Computed properties of Mo2IrRh (P3m1)

Mo2IrRh was built from Ru2IrRh (P3m1; itself made from Ru by substitution) by replacing Ru by Mo.

Method
Structure relaxed by PBEsol in our DFT code. Relaxed separately: the machine-learned potential SevenNet-l3i5.

Computing times, on virtual CPUs of a shared Intel Xeon (Granite Rapids) server
Method | k-points | One run
PBEsol (our DFT code) | 15×15×4 | 40 s on 1 CPU
r2SCAN (our DFT code) | 15×15×4 | 46 s on 1 CPU
SevenNet-l3i5 | n/a | under 1 s on 1 CPU
One run is the wall time to compute the 4-atom cell from scratch, at fixed geometry with those k-points, plus any analysis of its bands, orbitals and charges, which differs between methods.

A machine-learned potential finds that this structure, once disturbed, distorts and gains at least 10 meV per atom. PBEsol: This metal's shear constants change too much with the k-mesh or smearing to give. The plasma energy is the unscreened one, from the bands' slopes on the Fermi surface, which was sampled on a fine grid of its own, and not on the k-mesh. It is not the plasmon's energy, which is shifted by transitions between bands. Among metals that have been measured, Drude fits to optical data mostly come within 10% of such values for simple and noble metals. They are up to about 40% lower for transition metals and their compounds, and lower still for strongly correlated ones. The mean over directions is a root mean square. Spin-orbit coupling can matter with Ir: in tests on metals with 5d elements, it lowered the plasma energy by 5% typically and 17% at most. The product ρλ of resistivity and mean free path follows from the Fermi surface alone, which was sampled on a fine grid of its own, and not on the k-mesh. It assumes one mean free path λ for all electrons, and gives neither ρ nor λ by itself. The smaller it is, the less resistivity a thin film's or wire's surfaces add. As a guide to real films it is rough: among metals that have been measured, fits to resistivity against thickness match it for some, and are larger for most, at times tenfold. The mean over directions is a harmonic one, and can be far from the value in any one direction: here the values in the basal plane and along c differ by a factor of up to 1.8. Spin-orbit coupling can matter with Ir: in tests on W and Pt, it raised ρλ by 10 to 25%.

Properties
Formation energy (eV/atom): PBEsol gives −0.053, SevenNet-l3i5 gives −0.034
Volume per atom (Å³): PBEsol gives 14.61, SevenNet-l3i5 gives 15.30
Drude plasma energy (mean over directions), in eV: PBEsol gives 6.29
Resistivity times mean free path, ρλ (mean over directions), in 10⁻¹⁶ Ω m²: PBEsol gives 6.97

It has no band gap in PBEsol, and the states at the Fermi level are mainly Mo d and Rh d.

Stability
At 0 K, PBEsol finds it unstable against strain, though PBEsol in the program VASP finds no imaginary vibration at the zone centre.

Structure
{"space_group": "P3m1 (No. 156)", "abc_angstrom": [2.737, 2.737, 9.007], "angles": [90, 90, 120], "sites": [["Mo", "1a", 0, 0, 0.1371], ["Mo", "1b", 0.3333, 0.6667, 0.8634], ["Rh", "1b", 0.3333, 0.6667, 0.3729], ["Ir", "1a", 0, 0, 0.6266]]}